Sc5Au (C2/m)

This crystal was derived from Sc5Rh (C2/m) by replacing Rh by Au.

The DFT code relaxed the cell in r2SCAN, with the DFT code's soft PAW datasets, plane waves to 500 eV, Gaussian smearing of 0.1 eV. A copy was also relaxed with the hybrid HSE06, PBEsol and the machine-learned potential PET-MAD-S 1.6.

Computing times, on virtual CPUs of a shared Intel Xeon server
Method | k-points | One run
r2SCAN | 13×13×6 | 2.9 min on 2 CPUs
PBEsol | 13×13×6 | 3.1 min on 1 CPU
r2SCAN+D3(BJ) | 13×13×6 | 1.9 min on 2 CPUs
HSE06 | 11×11×5 | 1.9 min on 8 CPUs
PET-MAD-S 1.6 | n/a | under 1 s on 1 CPU
One run is the wall time to compute the 6-atom cell from scratch, at fixed geometry with those k-points, plus any analysis of its bands, orbitals and charges, which differs between methods.

HSE06 tends to make a metal's bands too wide and its moments too large, so a GGA is often nearer to measurement. The density of states is a broadened average over interpolated bands, and can be 20% or more from the value at the Fermi level itself. A review of the runs doubts the density of states from PBEsol, as the average over energy may be far from the value at the Fermi level itself, and can even change the other way.

Property | Method and value
Formation energy (eV/atom) | r2SCAN gives −0.272, HSE06 gives −0.258, PBEsol gives −0.253, PET-MAD-S 1.6 gives −0.274
Volume per atom (Å³) | r2SCAN gives 22.99, HSE06 gives 23.33, PBEsol gives 22.00, PET-MAD-S 1.6 gives 23.25
Bulk modulus (GPa) | PBEsol gives 64, PET-MAD-S 1.6 gives 62
Density of states at E_F (states/eV per atom) | r2SCAN gives 1.28, HSE06 gives 0.98, PBEsol gives 1.36
Shear modulus (GPa) | PBEsol gives 34, PET-MAD-S 1.6 gives 34
Debye temperature from elasticity (K) | PBEsol gives 299, PET-MAD-S 1.6 gives 302
Highest phonon at Γ (cm⁻¹) | r2SCAN gives 229, PBEsol gives 231, PET-MAD-S 1.6 gives 239

It has no band gap in r2SCAN, and the states at the Fermi level are mainly Sc d. It has none in HSE06 either.

At 0 K, r2SCAN finds no imaginary vibration at the zone centre.

The crystal is monoclinic (C2/m). Its primitive cell in extended XYZ format, in Å:
6
Lattice="5.614 -1.7319 -0.0374 5.614 1.7319 -0.0374 -2.8337 0 7.1108" pbc="T T T"
Sc 0 0 0
Sc 3.158 0 1.382
Sc 5.236 0 5.654
Sc 2.179 0 4.52
Sc 6.216 0 2.516
Au -1.417 0 3.555